Relaxed structures: TiMoAl2

Films of TiMoAl2 were cut with (010) or (100) faces. Each has the bulk's composition, and bare surfaces. Indices refer to the conventional cell of the ordered crystal (Imm2). The in-plane lattice was held at the bulk's, and all atoms relaxed.

TiMoAl2 (Imm2), relaxed in r2SCAN+SOC:
{"group": "Imm2", "cell": {"a": 3.507, "b": 4.188, "c": 8.447}, "sites": [["Al", "2a", 0, 0, 0.4922], ["Al", "2b", 0, 0.5, 0.2409], ["Mo", "2b", 0, 0.5, 0.7415], ["Ti", "2a", 0, 0, 0.0002]]}

The (010) surface of TiMoAl2 (Imm2), 12.6 Å film, relaxed in r2SCAN+SOC:
24
Lattice="8.4473 0 0 0 3.5064 0 0 0 23.4683" pbc="T T F"
Ti 4.016 1.753 6.393
Al 8.438 1.753 6.388
Al 6.22 0 6.572
Mo 2.053 0 6.84
Ti 0.039 0 8.479
Al 4.335 0 8.553
Mo 6.416 1.753 8.61
Al 2.271 1.753 8.734
Al 0.158 1.753 10.637
Mo 2.286 0 10.708
Al 6.516 0 10.686
Ti 4.351 1.753 10.711
Ti 0.127 0 12.758
Al 4.382 0 12.831
Al 2.293 1.753 12.783
Mo 6.509 1.753 12.76
Al 6.495 0 14.734
Mo 2.192 0 14.858
Al 0.111 1.753 14.915
Ti 4.262 1.753 14.99
Mo 6.277 1.753 16.629
Al 1.996 1.753 16.896
Al 4.214 0 17.08
Ti 8.24 0 17.075

The (100) surface of TiMoAl2 (Imm2), 12.2 Å film, relaxed in r2SCAN:
28
Lattice="4.1871 0 0 0 8.4467 0 0 0 23.4266" pbc="T T F"
Al 2.094 0.03 6.404
Al 0 2.165 6.433
Ti 2.094 4.109 6.427
Mo 0 6.574 6.607
Al 0 4.317 8.15
Mo 2.094 2.199 8.184
Al 2.094 6.379 8.216
Ti 0 8.422 8.214
Al 2.094 0.081 9.969
Al 0 2.198 9.953
Ti 2.094 4.227 9.955
Mo 0 6.382 9.956
Ti 0 -0.001 11.713
Mo 2.094 2.218 11.713
Al 0 4.271 11.713
Al 2.094 6.422 11.713
Al 2.094 0.081 13.457
Al 0 2.198 13.474
Ti 2.094 4.227 13.471
Mo 0 6.382 13.47
Mo 2.094 2.199 15.243
Al 2.094 6.379 15.211
Ti 0 8.422 15.212
Al 0 4.317 15.277
Mo 0 6.574 16.82
Al 2.094 0.03 17.023
Al 0 2.165 16.993
Ti 2.094 4.109 16.999

The (100) surface of TiMoAl2 (Imm2), 12.2 Å film, relaxed in PBEsol:
28
Lattice="4.1873 0 0 0 8.4093 0 0 0 23.4266" pbc="T T F"
Al 2.094 8.405 6.428
Al 0 2.18 6.48
Ti 2.094 4.156 6.495
Mo 0 6.506 6.673
Mo 2.094 2.196 8.198
Al 0 4.286 8.202
Ti 0 8.379 8.23
Al 2.094 6.357 8.269
Al 2.094 0.094 9.978
Al 0 2.17 9.957
Ti 2.094 4.202 9.975
Mo 0 6.358 9.981
Mo 2.094 2.211 11.713
Al 0 4.248 11.713
Al 2.094 6.391 11.713
Ti 0 8.4 11.713
Al 2.094 0.094 13.449
Mo 0 6.358 13.446
Al 0 2.17 13.47
Ti 2.094 4.202 13.452
Mo 2.094 2.196 15.229
Al 0 4.286 15.225
Al 2.094 6.357 15.158
Ti 0 8.379 15.197
Mo 0 6.506 16.754
Al 0 2.18 16.946
Ti 2.094 4.156 16.932
Al 2.094 8.405 16.998

The (100) surface of TiMoAl2 (Imm2), 12.2 Å film, relaxed in r2SCAN+SOC:
28
Lattice="4.1879 0 0 0 8.4473 0 0 0 23.4266" pbc="T T F"
Al 2.094 0.026 6.403
Al 0 2.169 6.437
Ti 2.094 4.117 6.428
Mo 0 6.57 6.607
Mo 2.094 2.199 8.182
Al 0 4.317 8.152
Al 2.094 6.38 8.217
Ti 0 8.422 8.213
Al 2.094 0.08 9.968
Al 0 2.198 9.95
Ti 2.094 4.228 9.956
Mo 0 6.381 9.958
Ti 0 0.001 11.713
Mo 2.094 2.215 11.713
Al 0 4.271 11.713
Al 2.094 6.423 11.713
Al 2.094 0.08 13.459
Al 0 2.198 13.476
Ti 2.094 4.228 13.47
Mo 0 6.381 13.469
Mo 2.094 2.199 15.244
Al 2.094 6.38 15.209
Ti 0 8.422 15.214
Al 0 4.317 15.275
Mo 0 6.57 16.82
Al 2.094 0.026 17.023
Al 0 2.169 16.99
Ti 2.094 4.117 16.998
